Relaxed structures: W2Ru5Ir

In W2Ru5Ir, every Ir atom was replaced by Al, Cu or Ag. Each began in the structure of W2Ru5Ir, and the atoms and the lattice relaxed within its symmetry.

W2Ru5Ag (Amm2), relaxed in PBEsol:
{"group": "Amm2", "cell": {"a": 4.362, "b": 5.506, "c": 9.423}, "sites": [["Ag", "2b", 0.5, 0, 0.1692], ["Ru", "2a", 0, 0, 0.5006], ["Ru", "4d", 0, 0.2496, 0.2535], ["Ru", "4e", 0.5, 0.2483, 0.9176], ["W", "2a", 0, 0, 0.9921], ["W", "2b", 0.5, 0, 0.6706]]}
